Relaxed structures: PrRuSi

In PrRuSi, one Pr atom in 8 was replaced by Zr, Ba or Hf. All runs used one cell of 24 atoms, in which the atoms and the lattice relaxed.

Zr substituting for Pr in PrRuSi (P4/nmm), 1 in 8, spin-polarized, relaxed in PBEsol:
{"group": "I4mm", "cell": {"a": 8.281, "c": 13.315}, "sites": [["Pr", "2a", 0, 0, 0.6623], ["Pr", "4b", 0, 0.5, 0.1652], ["Pr", "8c", 0.2485, 0.2485, 0.3363], ["Ru", "8d", 0, 0.2491, 0.0008], ["Ru", "8d", 0, 0.2496, 0.5015], ["Si", "2a", 0, 0, 0.4063], ["Si", "2a", 0, 0, 0.9066], ["Si", "4b", 0, 0.5, 0.4084], ["Si", "8c", 0.247, 0.247, 0.0943], ["Zr", "2a", 0, 0, 0.1459]]}
